Monoclinic In3Al2GaSb6 from first principles

This crystal was derived from InAlP2 (R-3m; itself made from InP by substitution) by replacing 33.3% of the Al by Ga in an ordered pattern, then replacing P by Sb.

The geometry is from PBEsol (our DFT code, 420 eV cutoff) under symmetry constraints. Values from the hybrid HSE06 (our DFT code) and the machine-learned potential PET-OMat-S follow a separate relaxation.

Computing times, on virtual CPUs of a shared AMD EPYC server
Method | k-points | One run
PBEsol (our DFT code) | 6×6×5 | 97 s on 1 CPU
r2SCAN (our DFT code) | 6×6×5 | 90 s on 1 CPU
TASK (VASP) | 6×6×5 | not given
HSE06 (our DFT code) | 6×6×5 | 1.9 min on 12 CPUs
HISS (our DFT code) | 6×6×5 | 92 s on 12 CPUs
PET-OMat-S | n/a | under 1 s on 1 CPU
One run is the wall time to compute the 12-atom cell from scratch, at fixed geometry with those k-points, plus any analysis of its bands, orbitals and charges, which differs between methods.

A machine-learned potential finds that this structure, once disturbed, distorts and gains at least 28 meV per atom. HSE06 tends to make a metal's bands too wide and its moments too large, so a GGA is often nearer to measurement. The density of states is a broadened average over interpolated bands, and can be 20% or more from the value at the Fermi level itself.

The crystal is monoclinic (C2/m). Its primitive cell in POSCAR format:
In3Al2GaSb6
1.0
-6.1047 -3.5245 0.0051
6.0951 -3.508 -0.0026
2.0305 1.1723 7.0611
Ga Al Sb In
1 2 6 3
Direct
0.8333 0.6667 0.5
0.1665 0.333 0.5
0.5002 0.0003 0.5
0.4218 0.3307 0.2744
0.7578 0.0026 0.2744
0.093 0.6667 0.2735
0.2449 0.0026 0.7256
0.5737 0.6667 0.7265
0.9089 0.3307 0.7256
0.9996 0.9992 0
0.3333 0.6667 0
0.6671 0.3341 0

Property | Method and value
Formation energy (eV/atom) | PBEsol gives 0.012, HSE06 gives 0.013, PET-OMat-S gives 0.053
Volume per atom (Å³) | PBEsol gives 25.25, HSE06 gives 25.66, PET-OMat-S gives 26.56
Bulk modulus (GPa) | PBEsol gives 60, PET-OMat-S gives 49
Density of states within 0.4 eV of E_F (states/eV per atom) | PBEsol gives 0.53, HSE06 gives 0.46

It has no band gap in PBEsol, and the states at the Fermi level are mainly Sb p. It has none in HSE06 or HISS either. BLYP in the program VASP disagrees on the volume per atom, giving 29.03 Å³.

At 0 K, PBEsol finds no imaginary vibration at the zone centre.